Relaxed structures: W2VReS8

In W2VReS8, one S atom in 16 (site 4 of 4) was replaced by P, As or Br. All runs used one cell of 24 atoms, in which the atoms and the lattice relaxed.

W2VReS8 (Pmm2), relaxed in r2SCAN+rVV10:
{"group": "Pmm2", "cell": {"a": 3.143, "b": 12.417, "c": 5.454}, "sites": [["Re", "1b", 0, 0.5, 0.1652], ["S", "2g", 0, 0.1266, 0.1665], ["S", "2g", 0, 0.3788, 0.8299], ["S", "2h", 0.5, 0.1265, 0.6665], ["S", "2h", 0.5, 0.3784, 0.3381], ["V", "1d", 0.5, 0.5, 0.6665], ["W", "1a", 0, 0, 0.8333], ["W", "1c", 0.5, 0, 0.3332]]}

P substituting for S (site 4 of 4) in W2VReS8 (Pmm2), 1 in 16, relaxed in r2SCAN+D3(BJ):
24
Lattice="6.3038 0 0 -3.1519 0.0029 -5.4638 0 12.1698 -0.0065" pbc="T T T"
S 0 1.546 -4.555
S 3.152 1.549 -4.554
Re 0 6.115 -4.565
Re 3.152 6.111 -4.567
S 0 10.589 -4.565
S 3.152 10.587 -4.571
W -1.577 12.15 -3.652
W 1.577 12.15 -3.652
S -1.565 4.605 -3.631
S 1.565 4.605 -3.631
S -1.577 7.603 -3.613
S 1.577 7.603 -3.613
S 1.577 1.548 -1.825
S 4.727 1.548 -1.825
V 1.577 6.098 -1.81
V 4.727 6.098 -1.81
S 1.572 10.589 -1.828
S 4.732 10.589 -1.828
S 0 4.61 -0.928
S 3.152 4.604 -0.915
P 0 7.611 -0.941
S 3.152 7.595 -0.936
W 0 12.155 -0.92
W 3.152 12.151 -0.921

P substituting for S (site 4 of 4) in W2VReS8 (Pmm2), 1 in 16, relaxed in rVV10:
24
Lattice="6.3996 0 0 -3.1998 0.0034 -5.5446 0 12.2784 -0.0077" pbc="T T T"
S 0 1.576 -4.623
S 3.2 1.579 -4.622
Re 0 6.165 -4.633
Re 3.2 6.161 -4.637
S 0 10.679 -4.634
S 3.2 10.677 -4.64
S -1.589 4.631 -3.684
S 1.589 4.631 -3.684
S -1.601 7.677 -3.666
S 1.601 7.677 -3.666
W -1.601 12.264 -3.708
W 1.601 12.264 -3.708
S 1.601 1.577 -1.852
S 4.798 1.577 -1.852
S 1.596 10.679 -1.857
S 4.804 10.679 -1.857
V 1.6 6.148 -1.835
V 4.799 6.148 -1.835
P 0 7.684 -0.955
S 3.2 7.667 -0.951
S 0 4.635 -0.943
S 3.2 4.631 -0.931
W 0 12.269 -0.935
W 3.2 12.264 -0.936

P substituting for S (site 4 of 4) in W2VReS8 (Pmm2), 1 in 16, relaxed in r2SCAN+rVV10:
24
Lattice="6.3118 0 0 -3.1559 0.0029 -5.4708 0 12.2506 -0.0064" pbc="T T T"
S 0 1.548 -4.561
S 3.156 1.551 -4.56
Re 0 6.155 -4.57
Re 3.156 6.151 -4.573
S 0 10.668 -4.571
S 3.156 10.666 -4.576
W -1.579 12.231 -3.657
W 1.579 12.231 -3.657
S -1.567 4.643 -3.636
S 1.567 4.643 -3.636
S -1.579 7.646 -3.618
S 1.579 7.646 -3.618
S 1.579 1.549 -1.827
S 4.733 1.549 -1.827
V 1.578 6.139 -1.812
V 4.733 6.139 -1.812
S 1.574 10.668 -1.83
S 4.738 10.668 -1.83
S 0 4.649 -0.929
S 3.156 4.644 -0.916
S 3.156 7.637 -0.937
P 0 7.655 -0.943
W 0 12.235 -0.921
W 3.156 12.231 -0.922

As substituting for S (site 4 of 4) in W2VReS8 (Pmm2), 1 in 16, relaxed in r2SCAN+D3(BJ):
24
Lattice="6.313 0 0 -3.1565 0.003 -5.4736 0 12.2245 -0.0067" pbc="T T T"
S 0 1.562 -4.565
S 3.157 1.564 -4.565
Re 0 6.112 -4.573
Re 3.157 6.101 -4.555
S 0 10.661 -4.574
S 3.157 10.661 -4.576
W -1.579 12.223 -3.66
W 1.579 12.223 -3.66
S -1.565 4.6 -3.637
S 1.565 4.6 -3.637
S -1.579 7.599 -3.621
S 1.579 7.599 -3.621
S 1.578 1.562 -1.828
S 4.735 1.562 -1.828
V 1.592 6.092 -1.819
V 4.721 6.092 -1.819
S 1.577 10.663 -1.834
S 4.736 10.663 -1.834
W 0 -0.001 -0.916
S 0 4.641 -0.93
S 3.157 4.603 -0.918
S 3.157 7.594 -0.935
As 0 7.758 -0.944
W 3.157 12.223 -0.923

As substituting for S (site 4 of 4) in W2VReS8 (Pmm2), 1 in 16, relaxed in rVV10:
24
Lattice="6.4099 0 0 -3.2049 0.0034 -5.5551 0 12.34 -0.0075" pbc="T T T"
S 0 1.591 -4.633
S 3.205 1.594 -4.633
Re 0 6.163 -4.642
Re 3.205 6.152 -4.624
S 0 10.758 -4.643
S 3.205 10.759 -4.646
W -1.603 0.004 -3.708
W 1.603 0.004 -3.708
S -1.588 4.626 -3.69
S 1.588 4.626 -3.69
S -1.603 7.673 -3.674
S 1.603 7.673 -3.674
S 1.603 1.592 -1.855
S 4.807 1.592 -1.855
S 1.602 10.76 -1.863
S 4.808 10.76 -1.863
V 1.617 6.142 -1.845
V 4.793 6.142 -1.845
As 0 7.848 -0.957
W 0 0.005 -0.93
W 3.205 0.004 -0.93
S 3.205 4.631 -0.933
S 0 4.671 -0.946
S 3.205 7.667 -0.949

As substituting for S (site 4 of 4) in W2VReS8 (Pmm2), 1 in 16, relaxed in r2SCAN+rVV10:
24
Lattice="6.321 0 0 -3.1605 0.0028 -5.4807 0 12.3043 -0.0063" pbc="T T T"
S 0 1.563 -4.571
S 3.161 1.566 -4.571
Re 3.161 6.141 -4.56
Re 0 6.152 -4.579
S 0 10.738 -4.579
S 3.161 10.739 -4.582
W -1.581 12.302 -3.664
W 1.581 12.302 -3.664
S -1.567 4.637 -3.641
S 1.567 4.637 -3.641
S -1.581 7.641 -3.626
S 1.581 7.641 -3.626
S 1.58 1.564 -1.83
S 4.741 1.564 -1.83
V 1.594 6.132 -1.821
V 4.727 6.132 -1.821
S 1.579 10.74 -1.836
S 4.742 10.74 -1.836
S 3.161 4.642 -0.918
S 0 4.68 -0.931
S 3.161 7.635 -0.936
As 0 7.801 -0.945
W 0 12.303 -0.923
W 3.161 12.302 -0.923

Br substituting for S (site 4 of 4) in W2VReS8 (Pmm2), 1 in 16, relaxed in r2SCAN+D3(BJ):
24
Lattice="6.3142 0 0 -3.1571 -0.0023 -5.4787 0 12.4138 0.0051" pbc="T T T"
S 0 1.583 -4.564
S 3.157 1.582 -4.566
Re 0 6.161 -4.58
S 0 10.865 -4.558
S 3.157 10.871 -4.554
Re 3.157 6.146 -4.509
W -1.578 0.019 -3.651
W 1.578 0.019 -3.651
S -1.578 4.648 -3.622
S 1.578 4.648 -3.622
S -1.577 7.663 -3.628
S 1.577 7.663 -3.628
V 1.626 6.161 -1.854
V 4.688 6.161 -1.854
S 1.577 1.583 -1.824
S 4.737 1.583 -1.824
S 1.582 10.871 -1.821
S 4.732 10.871 -1.821
W 0 0.018 -0.911
W 3.157 0.021 -0.909
S 0 4.73 -0.922
S 3.157 4.657 -0.938
S 3.157 7.655 -0.939
Br 0 7.933 -0.942

Br substituting for S (site 4 of 4) in W2VReS8 (Pmm2), 1 in 16, relaxed in rVV10:
24
Lattice="6.4049 0 0 -3.2025 0 -5.558 0 12.5005 0" pbc="T T T"
S 0 1.612 -4.629
S 3.202 1.611 -4.631
Re 0 6.203 -4.644
Re 3.202 6.173 -4.574
S 0 10.93 -4.63
S 3.202 10.937 -4.625
W -1.6 0.023 -3.704
W 1.6 0.023 -3.704
S -1.598 4.66 -3.671
S 1.598 4.66 -3.671
S -1.604 7.729 -3.685
S 1.604 7.729 -3.685
S 1.6 1.611 -1.85
S 4.805 1.611 -1.85
V 1.645 6.203 -1.88
V 4.76 6.203 -1.88
S 1.606 10.937 -1.853
S 4.799 10.937 -1.853
S 3.202 4.674 -0.954
S 3.202 7.718 -0.954
Br 0 8.027 -0.983
W 0 0.021 -0.924
W 3.202 0.025 -0.922
S 0 4.749 -0.937

Br substituting for S (site 4 of 4) in W2VReS8 (Pmm2), 1 in 16, relaxed in r2SCAN+rVV10:
24
Lattice="6.3205 0 0 -3.1603 -0.0027 -5.4847 0 12.4912 0.006" pbc="T T T"
S 0 1.584 -4.569
S 3.16 1.583 -4.57
Re 0 6.201 -4.585
S 0 10.939 -4.562
S 3.16 10.944 -4.558
Re 3.16 6.186 -4.514
W -1.579 0.018 -3.655
W 1.579 0.018 -3.655
S -1.58 4.685 -3.626
S 1.58 4.685 -3.626
S -1.579 7.705 -3.632
S 1.579 7.705 -3.632
V 1.628 6.2 -1.857
V 4.693 6.2 -1.857
S 1.579 1.584 -1.826
S 4.741 1.584 -1.826
S 1.583 10.945 -1.821
S 4.737 10.945 -1.821
W 0 0.017 -0.912
W 3.16 0.02 -0.91
S 3.16 4.694 -0.939
S 0 4.768 -0.922
S 3.16 7.696 -0.94
Br 0 7.976 -0.942
